Relaxed structures: ZrS2

In ZrS2, one S atom in 16 (site 1 of 2) was replaced by Cl, As or Se. All runs used one cell of 24 atoms, in which the atoms and the lattice relaxed.

Cl substituting for S (site 1 of 2) in ZrS2 (P63mc), 1 in 16, spin-polarized, relaxed in r2SCAN+D3(BJ):
{"group": "P3m1", "cell": {"a": 7.328, "c": 11.854}, "sites": [["Cl", "1b", "1/3", "2/3", 0.8714], ["S", "1a", 0, 0, 0.3779], ["S", "1c", "2/3", "1/3", 0.1275], ["S", "1c", "2/3", "1/3", 0.6214], ["S", "3d", 0.1668, 0.3337, 0.6214], ["S", "3d", 0.1682, 0.3364, 0.1211], ["S", "3d", 0.3356, 0.1678, 0.8781], ["S", "3d", 0.5002, 0.0003, 0.3776], ["Zr", "1a", 0, 0, 0.0007], ["Zr", "1b", "1/3", "2/3", 0.4987], ["Zr", "3d", 0.3335, 0.1667, 0.4996], ["Zr", "3d", 0.5052, 0.0105, 0.003]]}

Cl substituting for S (site 1 of 2) in ZrS2 (P63mc), 1 in 16, spin-polarized, relaxed in rVV10:
{"group": "P3m1", "cell": {"a": 7.394, "c": 11.818}, "sites": [["Cl", "1b", "1/3", "2/3", 0.8694], ["S", "1a", 0, 0, 0.376], ["S", "1c", "2/3", "1/3", 0.1292], ["S", "1c", "2/3", "1/3", 0.6235], ["S", "3d", 0.1669, 0.3337, 0.6234], ["S", "3d", 0.1683, 0.3366, 0.1228], ["S", "3d", 0.3363, 0.1682, 0.8759], ["S", "3d", 0.5002, 0.0004, 0.3759], ["Zr", "1a", 0, 0, 0], ["Zr", "1b", "1/3", "2/3", 0.4988], ["Zr", "3d", 0.3335, 0.1667, 0.4998], ["Zr", "3d", 0.5052, 0.0105, 0.0031]]}

Cl substituting for S (site 1 of 2) in ZrS2 (P63mc), 1 in 16, spin-polarized, relaxed in HSE06+D3(BJ):
{"group": "P3m1", "cell": {"a": 7.222, "c": 11.463}, "sites": [["Cl", "1b", "1/3", "2/3", 0.8673], ["S", "1a", 0, 0, 0.3727], ["S", "1c", "2/3", "1/3", 0.1321], ["S", "1c", "2/3", "1/3", 0.626], ["S", "3d", 0.1667, 0.3334, 0.6259], ["S", "3d", 0.1683, 0.3366, 0.1263], ["S", "3d", 0.3357, 0.1679, 0.8734], ["S", "3d", 0.5, 0, 0.3728], ["Zr", "1a", 0, 0, 0.0007], ["Zr", "1b", "1/3", "2/3", 0.4989], ["Zr", "3d", 0.3336, 0.1668, 0.4992], ["Zr", "3d", 0.5048, 0.0096, 0.0031]]}

As substituting for S (site 1 of 2) in ZrS2 (P63mc), 1 in 16, spin-polarized, relaxed in r2SCAN+D3(BJ):
{"group": "P3m1", "cell": {"a": 7.359, "c": 11.753}, "sites": [["As", "1b", "1/3", "2/3", 0.8625], ["S", "1a", 0, 0, 0.3795], ["S", "1c", "2/3", "1/3", 0.1246], ["S", "1c", "2/3", "1/3", 0.6235], ["S", "3d", 0.1664, 0.3327, 0.1226], ["S", "3d", 0.1679, 0.3358, 0.6226], ["S", "3d", 0.3327, 0.1664, 0.8778], ["S", "3d", 0.501, 0.0021, 0.3783], ["Zr", "1a", 0, 0, 0.9977], ["Zr", "1b", "1/3", "2/3", 0.4965], ["Zr", "3d", 0.333, 0.1665, 0.5018], ["Zr", "3d", 0.5007, 0.0015, 0.0021]]}

As substituting for S (site 1 of 2) in ZrS2 (P63mc), 1 in 16, spin-polarized, relaxed in rVV10:
{"group": "P3m1", "cell": {"a": 7.424, "c": 11.732}, "sites": [["As", "1b", "1/3", "2/3", 0.8589], ["S", "1a", 0, 0, 0.3779], ["S", "1c", "2/3", "1/3", 0.1267], ["S", "1c", "2/3", "1/3", 0.6255], ["S", "3d", 0.1661, 0.3322, 0.125], ["S", "3d", 0.1687, 0.3373, 0.6238], ["S", "3d", 0.3328, 0.1664, 0.8766], ["S", "3d", 0.5017, 0.0034, 0.3761], ["Zr", "1a", 0, 0, 0.9976], ["Zr", "1b", "1/3", "2/3", 0.4933], ["Zr", "3d", 0.3326, 0.1663, 0.5024], ["Zr", "3d", 0.5003, 0.0005, 0.0028]]}

Se substituting for S (site 1 of 2) in ZrS2 (P63mc), 1 in 16, relaxed in r2SCAN+D3(BJ):
{"group": "P3m1", "cell": {"a": 7.367, "c": 11.86}, "sites": [["S", "1a", 0, 0, 0.3781], ["S", "1c", "2/3", "1/3", 0.1241], ["S", "1c", "2/3", "1/3", 0.6202], ["S", "3d", 0.1667, 0.3333, 0.6197], ["S", "3d", 0.1669, 0.3338, 0.1227], ["S", "3d", 0.3336, 0.1668, 0.8813], ["S", "3d", 0.5001, 0.0003, 0.378], ["Se", "1b", "1/3", "2/3", 0.8665], ["Zr", "1a", 0, 0, 0.0007], ["Zr", "1b", "1/3", "2/3", 0.4979], ["Zr", "3d", 0.3332, 0.1666, 0.4992], ["Zr", "3d", 0.501, 0.002, 0.0033]]}

Se substituting for S (site 1 of 2) in ZrS2 (P63mc), 1 in 16, relaxed in rVV10:
{"group": "P3m1", "cell": {"a": 7.432, "c": 11.835}, "sites": [["S", "1a", 0, 0, 0.3765], ["S", "1c", "2/3", "1/3", 0.1261], ["S", "1c", "2/3", "1/3", 0.6222], ["S", "3d", 0.1668, 0.3335, 0.1244], ["S", "3d", 0.1668, 0.3336, 0.6215], ["S", "3d", 0.3339, 0.1669, 0.8795], ["S", "3d", 0.5003, 0.0006, 0.3763], ["Se", "1b", "1/3", "2/3", 0.8637], ["Zr", "1a", 0, 0, 0.9998], ["Zr", "1b", "1/3", "2/3", 0.4972], ["Zr", "3d", 0.3331, 0.1665, 0.4995], ["Zr", "3d", 0.501, 0.002, 0.0037]]}

Se substituting for S (site 1 of 2) in ZrS2 (P63mc), 1 in 16, relaxed in HSE06+D3(BJ):
{"group": "P3m1", "cell": {"a": 7.265, "c": 11.457}, "sites": [["S", "1a", 0, 0, 0.3736], ["S", "1c", "2/3", "1/3", 0.129], ["S", "1c", "2/3", "1/3", 0.6252], ["S", "3d", 0.1666, 0.3332, 0.6245], ["S", "3d", 0.1666, 0.3332, 0.1272], ["S", "3d", 0.334, 0.167, 0.8762], ["S", "3d", 0.5002, 0.0003, 0.3735], ["Se", "1b", "1/3", "2/3", 0.8618], ["Zr", "1a", 0, 0, 0.0002], ["Zr", "1b", "1/3", "2/3", 0.4979], ["Zr", "3d", 0.3332, 0.1666, 0.4994], ["Zr", "3d", 0.501, 0.0021, 0.0033]]}
